Relaxed structures: Mg5PdAg4

Films of Mg5PdAg4 were cut with (110) or (101) faces. Each has the bulk's composition, and bare surfaces. Indices refer to the conventional cell of the ordered crystal (P4/mmm). On the cubic axes of the simpler crystal in which Pd and Ag aren't told apart, (110) is of the type {110} and (101) is of the type {510}. The in-plane lattice was held at the bulk's, and all atoms relaxed.

Mg5PdAg4 (P4/mmm), relaxed in r2SCAN:
{"group": "P4/mmm", "cell": {"a": 3.255, "c": 16.554}, "sites": [["Ag", "2h", 0.5, 0.5, 0.1016], ["Ag", "2h", 0.5, 0.5, 0.3062], ["Mg", "1a", 0, 0, 0], ["Mg", "2g", 0, 0, 0.2041], ["Mg", "2g", 0, 0, 0.4085], ["Pd", "1d", 0.5, 0.5, 0.5]]}

Mg5PdAg4 (P4/mmm), relaxed in PBEsol:
{"group": "P4/mmm", "cell": {"a": 3.237, "c": 16.457}, "sites": [["Ag", "2h", 0.5, 0.5, 0.1016], ["Ag", "2h", 0.5, 0.5, 0.3061], ["Mg", "1a", 0, 0, 0], ["Mg", "2g", 0, 0, 0.204], ["Mg", "2g", 0, 0, 0.4082], ["Pd", "1d", 0.5, 0.5, 0.5]]}

The (110) surface of Mg5PdAg4 (P4/mmm), 9.2 Å film, relaxed in r2SCAN:
40
Lattice="16.5481 0 0 0 4.6039 0 0 0 19.8655" pbc="T T F"
Mg 0 2.302 6.279
Mg 3.329 2.302 6.386
Mg 13.219 2.302 6.386
Ag 1.626 0 6.546
Ag 14.922 0 6.546
Mg 6.759 2.302 6.459
Mg 9.789 2.302 6.459
Ag 5.07 0 6.631
Ag 11.478 0 6.631
Pd 8.274 0 6.725
Ag 1.629 2.302 8.69
Ag 14.919 2.302 8.69
Mg 0 0 8.816
Mg 3.295 0 8.81
Mg 13.253 0 8.81
Ag 4.994 2.302 8.754
Pd 8.274 2.302 8.766
Ag 11.554 2.302 8.754
Mg 6.75 0 8.856
Mg 9.798 0 8.856
Mg 0 2.302 11.05
Mg 6.75 2.302 11.01
Mg 9.798 2.302 11.01
Ag 4.994 0 11.111
Pd 8.274 0 11.1
Ag 11.554 0 11.111
Mg 3.295 2.302 11.055
Mg 13.253 2.302 11.055
Ag 1.629 0 11.175
Ag 14.919 0 11.175
Pd 8.274 2.302 13.141
Ag 5.07 2.302 13.234
Ag 11.478 2.302 13.234
Ag 1.626 2.302 13.32
Ag 14.922 2.302 13.32
Mg 6.759 0 13.406
Mg 9.789 0 13.406
Mg 3.329 0 13.48
Mg 13.219 0 13.48
Mg 0 0 13.587

The (110) surface of Mg5PdAg4 (P4/mmm), 9.2 Å film, relaxed in PBEsol:
40
Lattice="16.4572 0 0 0 4.5773 0 0 0 19.8655" pbc="T T F"
Mg 0 2.289 6.263
Mg 3.314 2.289 6.373
Mg 13.143 2.289 6.373
Mg 6.718 2.289 6.454
Mg 9.739 2.289 6.454
Ag 1.611 0 6.584
Ag 14.846 0 6.584
Ag 5.04 0 6.66
Ag 11.417 0 6.66
Pd 8.229 0 6.75
Ag 1.619 2.289 8.658
Ag 4.961 2.289 8.736
Ag 11.497 2.289 8.736
Ag 14.839 2.289 8.658
Mg 0 0 8.847
Mg 3.274 0 8.831
Mg 13.184 0 8.831
Pd 8.229 2.289 8.759
Mg 6.702 0 8.873
Mg 9.756 0 8.873
Mg 0 2.289 11.019
Mg 3.274 2.289 11.034
Mg 6.702 2.289 10.993
Mg 9.756 2.289 10.993
Mg 13.184 2.289 11.034
Ag 4.961 0 11.13
Pd 8.229 0 11.107
Ag 11.497 0 11.13
Ag 1.619 0 11.207
Ag 14.839 0 11.207
Pd 8.229 2.289 13.115
Ag 5.04 2.289 13.206
Ag 11.417 2.289 13.206
Ag 1.611 2.289 13.282
Ag 14.846 2.289 13.282
Mg 6.718 0 13.411
Mg 9.739 0 13.411
Mg 3.314 0 13.492
Mg 13.143 0 13.492
Mg 0 0 13.602

The (101) surface of Mg5PdAg4 (P4/mmm), 12.7 Å film, relaxed in r2SCAN:
40
Lattice="16.8652 0 0 0 3.2555 0 0 0 25.1192" pbc="T T F"
Ag 1.728 1.628 6.59
Mg 9.307 0 6.667
Mg 12.904 0 7.106
Ag 4.798 1.628 7.189
Mg 16.417 0 7.526
Pd 7.689 1.628 7.933
Ag 10.937 1.628 8.29
Mg 2.838 0 8.478
Ag 14.456 1.628 8.781
Mg 5.945 0 9.173
Ag 0.732 1.628 9.65
Mg 8.951 0 9.698
Mg 12.409 0 10.215
Ag 3.972 1.628 10.496
Mg 15.608 0 10.869
Pd 7.132 1.628 11.01
Ag 10.419 1.628 11.519
Mg 1.982 0 11.659
Ag 13.711 1.628 12.231
Mg 5.351 0 12.328
Mg 8.375 0 12.791
Ag 0.015 1.628 12.888
Mg 11.744 0 13.46
Ag 3.307 1.628 13.6
Pd 6.593 1.628 14.109
Mg 14.983 0 14.25
Ag 9.754 1.628 14.623
Mg 1.317 0 14.904
Mg 4.775 0 15.421
Ag 12.993 1.628 15.469
Mg 7.781 0 15.946
Ag 16.135 1.628 16.338
Mg 10.887 0 16.641
Ag 2.788 1.628 16.829
Pd 6.036 1.628 17.186
Mg 14.174 0 17.593
Ag 8.927 1.628 17.93
Mg 0.821 0 18.013
Mg 4.418 0 18.452
Ag 11.998 1.628 18.53

The (101) surface of Mg5PdAg4 (P4/mmm), 12.7 Å film, relaxed in PBEsol:
40
Lattice="16.7725 0 0 0 3.2366 0 0 0 25.1192" pbc="T T F"
Ag 1.736 1.618 6.626
Mg 9.249 0 6.689
Mg 12.83 0 7.138
Ag 4.762 1.618 7.22
Mg 16.34 0 7.531
Pd 7.631 1.618 7.961
Ag 10.865 1.618 8.335
Mg 2.824 0 8.504
Ag 14.392 1.618 8.807
Mg 5.893 0 9.187
Mg 8.901 0 9.716
Ag 0.725 1.618 9.651
Mg 12.351 0 10.228
Ag 3.942 1.618 10.518
Mg 15.53 0 10.877
Pd 7.084 1.618 11.018
Ag 10.372 1.618 11.524
Mg 1.958 0 11.663
Ag 13.645 1.618 12.232
Mg 5.312 0 12.335
Mg 8.339 0 12.785
Ag 0.005 1.618 12.888
Mg 11.692 0 13.456
Ag 3.278 1.618 13.595
Pd 6.566 1.618 14.101
Mg 14.893 0 14.242
Ag 9.708 1.618 14.601
Mg 1.3 0 14.891
Mg 4.749 0 15.403
Ag 12.925 1.618 15.468
Mg 7.757 0 15.932
Ag 16.031 1.618 16.312
Mg 10.826 0 16.615
Ag 2.785 1.618 16.784
Pd 6.019 1.618 17.158
Mg 14.083 0 17.588
Ag 8.888 1.618 17.899
Mg 0.82 0 17.981
Mg 4.401 0 18.43
Ag 11.914 1.618 18.493
